Relaxed structures: Au3Cu2

A uniaxial stress strained Au3Cu2 along [11-20]. Positive strain is tensile. The atoms and the rest of the lattice relaxed, so that the only stress is the imposed one.

Au3Cu2 (P-3m1), unstable to distortion according to a learned potential, relaxed in PBEsol+D3(BJ) (VASP):
{"group": "P-3m1", "cell": {"a": 4.166, "c": 5.129}, "sites": [["Au", "1a", 0, 0, 0], ["Au", "2d", "1/3", "2/3", 0.6509], ["Cu", "2d", "1/3", "2/3", 0.157]]}

Au3Cu2 (P-3m1), unstable to distortion according to a learned potential, relaxed in BEEF-vdW (VASP):
{"group": "P-3m1", "cell": {"a": 4.352, "c": 5.351}, "sites": [["Au", "1a", 0, 0, 0], ["Au", "2d", "1/3", "2/3", 0.651], ["Cu", "2d", "1/3", "2/3", 0.1551]]}

Au3Cu2 (P-3m1), +1.2% uniaxial strain along [11-20], relaxed in r2SCAN (VASP):
{"group": "C2/m", "cell": {"a": 7.279, "b": 4.305, "c": 5.235, "beta": 91.98}, "sites": [["Au", "2a", 0, 0, 0], ["Au", "4i", 0.1679, 0.5, 0.6522], ["Cu", "4i", 0.1657, 0.5, 0.1573]]}

Au3Cu2 (P-3m1), +1.2% uniaxial strain along [11-20], relaxed in PBEsol (Quantum ESPRESSO):
{"group": "C2/m", "cell": {"a": 7.205, "b": 4.266, "c": 5.186, "beta": 91.96}, "sites": [["Au", "2a", 0, 0, 0], ["Au", "4i", 0.1683, 0.5, 0.6517], ["Cu", "4i", 0.1656, 0.5, 0.157]]}

Au3Cu2 (P-3m1), +1.2% uniaxial strain along [11-20], relaxed in BEEF-vdW (VASP):
{"group": "C2/m", "cell": {"a": 7.454, "b": 4.405, "c": 5.35, "beta": 91.5}, "sites": [["Au", "2a", 0, 0, 0], ["Au", "4i", 0.1684, 0.5, 0.6511], ["Cu", "4i", 0.1653, 0.5, 0.1551]]}

Au3Cu2 (P-3m1), +2.4% uniaxial strain along [11-20], relaxed in r2SCAN (VASP):
{"group": "C2/m", "cell": {"a": 7.204, "b": 4.356, "c": 5.237, "beta": 93.23}, "sites": [["Au", "2a", 0, 0, 0], ["Au", "4i", 0.1696, 0.5, 0.6522], ["Cu", "4i", 0.1645, 0.5, 0.1572]]}

Au3Cu2 (P-3m1), +2.4% uniaxial strain along [11-20], relaxed in PBEsol (Quantum ESPRESSO):
{"group": "C2/m", "cell": {"a": 7.13, "b": 4.316, "c": 5.188, "beta": 93.29}, "sites": [["Au", "2a", 0, 0, 0], ["Au", "4i", 0.1699, 0.5, 0.6516], ["Cu", "4i", 0.1645, 0.5, 0.1569]]}

Au3Cu2 (P-3m1), +2.4% uniaxial strain along [11-20], relaxed in BEEF-vdW (VASP):
{"group": "C2/m", "cell": {"a": 7.382, "b": 4.457, "c": 5.351, "beta": 92.65}, "sites": [["Au", "2a", 0, 0, 0], ["Au", "4i", 0.1699, 0.5, 0.6511], ["Cu", "4i", 0.1641, 0.5, 0.1551]]}

Au3Cu2 (P-3m1), +3.6% uniaxial strain along [11-20], relaxed in r2SCAN (VASP):
{"group": "C2/m", "cell": {"a": 7.135, "b": 4.407, "c": 5.244, "beta": 94.32}, "sites": [["Au", "2a", 0, 0, 0], ["Au", "4i", 0.1712, 0.5, 0.6519], ["Cu", "4i", 0.1635, 0.5, 0.1571]]}

Au3Cu2 (P-3m1), +3.6% uniaxial strain along [11-20], relaxed in PBEsol (Quantum ESPRESSO):
{"group": "C2/m", "cell": {"a": 7.077, "b": 4.367, "c": 5.185, "beta": 93.92}, "sites": [["Au", "2a", 0, 0, 0], ["Au", "4i", 0.1717, 0.5, 0.6513], ["Cu", "4i", 0.1634, 0.5, 0.1565]]}

Au3Cu2 (P-3m1), +3.6% uniaxial strain along [11-20], relaxed in PBEsol+D3(BJ) (VASP):
{"group": "C2/m", "cell": {"a": 6.996, "b": 4.316, "c": 5.127, "beta": 93.64}, "sites": [["Au", "2a", 0, 0, 0], ["Au", "4i", 0.172, 0.5, 0.6503], ["Cu", "4i", 0.1633, 0.5, 0.1563]]}

Au3Cu2 (P-3m1), +3.6% uniaxial strain along [11-20], relaxed in BEEF-vdW (VASP):
{"group": "C2/m", "cell": {"a": 7.302, "b": 4.509, "c": 5.358, "beta": 94.16}, "sites": [["Au", "2a", 0, 0, 0], ["Au", "4i", 0.1713, 0.5, 0.6509], ["Cu", "4i", 0.1633, 0.5, 0.155]]}

Au3Cu2 (P-3m1), +3.6% uniaxial strain along [11-20], other dimensions held, relaxed in r2SCAN (VASP):
{"group": "C2/m", "cell": {"a": 7.369, "b": 4.407, "c": 5.236, "beta": 90.0}, "sites": [["Au", "2a", 0, 0, 0], ["Au", "4i", 0.1733, 0.5, 0.3458], ["Cu", "4i", 0.162, 0.5, 0.8425]]}

Au3Cu2 (P-3m1), +3.6% uniaxial strain along [11-20], other dimensions held, relaxed in PBEsol (Quantum ESPRESSO):
{"group": "C2/m", "cell": {"a": 7.3, "b": 4.367, "c": 5.186, "beta": 90.0}, "sites": [["Au", "2a", 0, 0, 0], ["Au", "4i", 0.1725, 0.5, 0.3472], ["Cu", "4i", 0.1628, 0.5, 0.8438]]}

Au3Cu2 (P-3m1), +3.6% uniaxial strain along [11-20], other dimensions held, relaxed in BEEF-vdW (VASP):
{"group": "C2/m", "cell": {"a": 7.539, "b": 4.509, "c": 5.35, "beta": 90.0}, "sites": [["Au", "2a", 0, 0, 0], ["Au", "4i", 0.1729, 0.5, 0.348], ["Cu", "4i", 0.1623, 0.5, 0.8457]]}
